Relaxed structures: Hf7ZrC8

The amount of S in Hf7ZrC8 was varied, by putting it in place of one C atom (site 1 of 4) in cells of 32 and 16 atoms. In each cell the atoms and the lattice relaxed.

S substituting for C (site 1 of 4) in Hf7ZrC8 (P4/mmm), 6.25% S, relaxed in PBE (VASP):
{"group": "I4mm", "cell": {"a": 6.634, "c": 18.762}, "sites": [["C", "2a", 0, 0, 0.3759], ["C", "2a", 0, 0, 0.6251], ["C", "2a", 0, 0, 0.8739], ["C", "4b", 0, 0.5, 0.1259], ["C", "4b", 0, 0.5, 0.3742], ["C", "8c", 0.2499, 0.2499, 0.4996], ["C", "8c", 0.2499, 0.2499, 0.7503], ["Hf", "2a", 0, 0, 0.2577], ["Hf", "2a", 0, 0, 0.4978], ["Hf", "2a", 0, 0, 0.7522], ["Hf", "2a", 0, 0, 0.9921], ["Hf", "4b", 0, 0.5, 0.2507], ["Hf", "8c", 0.2378, 0.2378, 0.6253], ["Hf", "8c", 0.25, 0.25, 0.3747], ["S", "2a", 0, 0, 0.1249], ["Zr", "4b", 0, 0.5, 0.4993]]}

S substituting for C (site 1 of 4) in Hf7ZrC8 (P4/mmm), 12.5% S, relaxed in PBE (VASP):
16
Lattice="4.7352 0 0 0 4.7352 0 0 0 9.4255" pbc="T T T"
Zr 0 0 0.03
C 2.368 0 0.012
C 0 2.368 0.012
Hf 2.368 2.368 0.165
C 0 0 2.372
Hf 2.368 0 2.361
Hf 0 2.368 2.361
C 2.368 2.368 2.359
Hf 2.368 2.368 4.552
Hf 0 0 4.682
C 2.368 0 4.702
C 0 2.368 4.702
C 0 0 7.05
Hf 2.368 0 7.061
Hf 0 2.368 7.061
S 2.368 2.368 7.071
